Relaxed structures: BaCd2P2

In BaCd2P2, every P atom was replaced by As or Sb. Each began in the structure of BaCd2P2, and the atoms and the lattice relaxed within its symmetry.

BaCd2P2 (P-3m1), relaxed in LDA (Quantum ESPRESSO):
{"group": "P-3m1", "cell": {"a": 4.329, "c": 7.405}, "sites": [["Ba", "1a", 0, 0, 0], ["Cd", "2d", "1/3", "2/3", 0.6317], ["P", "2d", "1/3", "2/3", 0.2655]]}

BaCd2Sb2 (P-3m1), relaxed in PBEsol (VASP):
{"group": "P-3m1", "cell": {"a": 4.771, "c": 7.977}, "sites": [["Ba", "1a", 0, 0, 0], ["Cd", "2d", "1/3", "2/3", 0.6331], ["Sb", "2d", "1/3", "2/3", 0.2615]]}

BaCd2Sb2 (P-3m1), relaxed in LDA (Quantum ESPRESSO):
{"group": "P-3m1", "cell": {"a": 4.713, "c": 7.87}, "sites": [["Ba", "1a", 0, 0, 0], ["Cd", "2d", "1/3", "2/3", 0.6338], ["Sb", "2d", "1/3", "2/3", 0.262]]}

BaCd2As2 (P-3m1), held on the lattice of BaCd2P2, relaxed in PBEsol (VASP):
{"group": "P-3m1", "cell": {"a": 4.374, "c": 7.469}, "sites": [["As", "2d", "1/3", "2/3", 0.2576], ["Ba", "1a", 0, 0, 0], ["Cd", "2d", "1/3", "2/3", 0.6288]]}

BaCd2As2 (P-3m1), held on the lattice of BaCd2P2, relaxed in LDA (Quantum ESPRESSO):
{"group": "P-3m1", "cell": {"a": 4.329, "c": 7.405}, "sites": [["As", "2d", "1/3", "2/3", 0.2584], ["Ba", "1a", 0, 0, 0], ["Cd", "2d", "1/3", "2/3", 0.6289]]}

BaCd2As2 (P-3m1), held on the lattice of BaCd2P2, relaxed in PBE (CP2K):
{"group": "P-3m1", "cell": {"a": 4.458, "c": 7.618}, "sites": [["As", "2d", "1/3", "2/3", 0.2588], ["Ba", "1a", 0, 0, 0], ["Cd", "2d", "1/3", "2/3", 0.6288]]}
